Relaxed structures: Au3TaS2Te2

The amount of Bi in strained Au3TaS2Te2 was varied, by putting it in place of one Te atom in cells of 32 and 16 atoms. In each cell the atoms and the lattice normal to the strained plane relaxed.

Bi substituting for Te in Au3TaS2Te2 (Cmm2), under -0.8% of biaxial strain in the (010) plane (on the ordered crystal's own axes), 12.5% Bi, relaxed in LDA:
32
Lattice="-8.1056 -5.8809 0 8.1056 -5.8809 0 0 5.8809 8.7352" pbc="T T T"
Au 0.082 -8.912 0
Ta 0.013 -5.956 0
Te -5.797 -4.464 0
Te -2.264 -4.444 0
Te 2.255 -4.361 0
Bi 5.699 -4.137 0
Au -0.038 -3.016 0
Ta -0.028 -0.058 0
S 0.043 -7.292 1.89
S -0.035 -1.413 1.888
Au 6.076 -5.808 2.091
Au -2.013 -5.986 2.183
Au 2.017 -5.876 2.194
Au 2.022 -0.126 2.168
S 4.059 -1.45 2.503
S -4.03 -1.326 2.459
Au -4.051 -2.997 4.256
Te 1.804 1.478 4.316
Te -1.805 -4.41 4.35
Te 1.804 -4.402 4.419
Ta -4.048 -0.05 4.385
Ta 4.058 -0.05 4.35
Te -1.805 1.471 4.385
Au 4.055 -2.997 4.479
S -4.047 -1.45 6.232
S 4.076 -1.326 6.277
Au 2.017 0.005 6.541
Au -2.029 -5.808 6.644
Au -6.084 -0.126 6.567
Au -2.013 -0.105 6.552
S 0.043 -1.411 6.846
S -0.035 4.468 6.848

Bi substituting for Te in Au3TaS2Te2 (Cmm2), under -0.8% of biaxial strain in the (010) plane (on the ordered crystal's own axes), 25% Bi, relaxed in LDA:
16
Lattice="-8.1056 0 0 -4.0528 -5.8809 -4.3505 4.0528 -5.8809 4.3505" pbc="T T T"
S -4.025 -7.281 -2.474
Au -6.074 -5.956 -2.167
Au -2.034 -5.892 -2.091
S -8.101 -7.292 -1.879
Te -5.854 -10.311 0
Te -2.252 -10.295 0
Au -8.101 -8.9 0
Ta -8.101 -5.934 0
Te -5.797 -4.404 0
Bi -2.417 -4.197 0
Au -8.071 -3.035 0
Ta -8.101 -0.058 0
S 0.004 -7.292 1.879
Au -2.034 -5.892 2.091
Au -6.074 -5.956 2.167
S -4.025 -7.281 2.474
